Computed properties of TaWMoC3 (P3m1)

The starting structure is that of TaC (Fm-3m), with 1/3 of the Ta replaced by Mo and 1/3 of the Ta replaced by W in one ordered arrangement.

How was it computed?
We optimised the atoms and lattice with plane-wave PBE in VASP, keeping the symmetry. For comparison we relaxed it with the machine-learned potential MACE-MPA-0 and PBEsol (our DFT code).

Computing times, on virtual CPUs of a shared Intel Xeon (Granite Rapids) server
Method | k-points | One run
PBE (VASP) | 13×13×5 | not given
PBEsol (our DFT code) | 13×13×5 | 14 s on 1 CPU
r2SCAN (our DFT code) | 13×13×5 | 58 s on 1 CPU
MACE-MPA-0 | n/a | under 1 s on 1 CPU
One run is the wall time to compute the 6-atom cell from scratch, at fixed geometry with those k-points, plus any analysis of its bands, orbitals and charges, which differs between methods.

A machine-learned potential finds that this structure, once disturbed, distorts and gains at least 19 meV per atom. The density of states is a broadened average over interpolated bands, and can be 20% or more from the value at the Fermi level itself. The formation energy's elemental references include diamond-cubic C.

Where are the atoms?
The crystal is trigonal (P3m1). Its primitive cell in POSCAR format:
TaWMoC3
1.0
3.1163 0 0
-1.5582 2.6988 0
0 0 7.6533
C Mo Ta W
3 1 1 1
Direct
0.3333 0.6667 0.8366
0 0 0.498
0.6667 0.3333 0.1638
0.3333 0.6667 0.3365
0.6667 0.3333 0.6663
0 0 0.9988

What is known of its stability?
At 0 K, MACE-MPA-0 finds it unstable, with imaginary vibration at the zone centre (down to 57i cm⁻¹).

What does the calculation predict?
Method | Formation energy (eV/atom) | Volume per atom (Å³) | Density of states at E_F (states/eV per atom)
PBE | −0.109 | 10.73 | 0.44
MACE-MPA-0 | −0.109 | 10.73 | n/a
PBEsol | −0.146 | 10.45 | 0.42

It has no band gap in PBE, and the states at the Fermi level are mainly Mo d and W d.